Relaxed structures: UV2O6

One point defect at a time was put into UV2O6: O vacancy; H interstitial. The perfect cell has 27 atoms. In each cell the atoms and the lattice relaxed.

A neutral O vacancy in UV2O6 (P-31m), 27-atom cell, spin-polarized, relaxed in PBEsol:
26
Lattice="2.4528 4.2788 -4.8117 2.4528 -4.2788 -4.8117 -4.9668 0 -4.8451" pbc="T T T"
O -1.681 -2.814 -10.997
O 0.814 -1.468 -10.991
O -1.732 0 -10.984
O 3.136 0 -11.024
O 0.814 1.468 -10.991
O -1.681 2.814 -10.997
U -0.047 0 -9.65
O -0.89 -1.551 -8.365
O -0.89 1.551 -8.365
O 1.667 0 -8.327
V -2.496 -1.409 -7.262
V -2.496 1.409 -7.262
V 2.457 -1.399 -7.234
V 2.457 1.399 -7.234
V 0.018 -2.709 -7.132
V 0.018 2.709 -7.132
O 0.875 -1.458 -6.053
O -1.757 0 -6.125
O 0.875 1.458 -6.053
U -0.052 0 -4.76
O 1.618 -2.819 -3.509
O -0.915 -1.509 -3.505
O 1.717 0 -3.522
O -0.915 1.509 -3.505
O 1.618 2.819 -3.509
U -0.078 0 -0.076

A neutral H interstitial in UV2O6 (P-31m), 27-atom cell, spin-polarized, relaxed in PBEsol:
28
Lattice="2.465 4.2836 -4.7561 2.4652 -4.2836 -4.7561 -5.038 0.0001 -4.8186" pbc="T T T"
O 0.865 -1.443 -10.856
O 0.865 1.443 -10.856
O -1.637 -2.784 -10.849
O -1.764 0 -10.843
O 3.23 0 -10.843
O -1.637 2.785 -10.849
U 0.003 0 -9.532
O -0.839 -1.468 -8.211
O -3.146 0 -8.198
O 1.767 0 -8.236
O -0.839 1.468 -8.211
V 0.028 -2.876 -7.189
V -2.487 -1.512 -7.179
V -2.487 1.512 -7.179
V 0.028 2.876 -7.189
V 2.526 -1.409 -7.133
V 2.526 1.409 -7.133
O 0.893 -1.501 -6.079
O 0.893 1.501 -6.079
O -1.779 0 -5.909
H -2.353 0 -5.059
U 0.219 0 -4.704
O -3.165 0 -3.645
O 1.677 -2.784 -3.478
O -0.772 -1.459 -3.473
O -0.772 1.459 -3.474
O 1.677 2.784 -3.478
U 0.006 0 -0.033
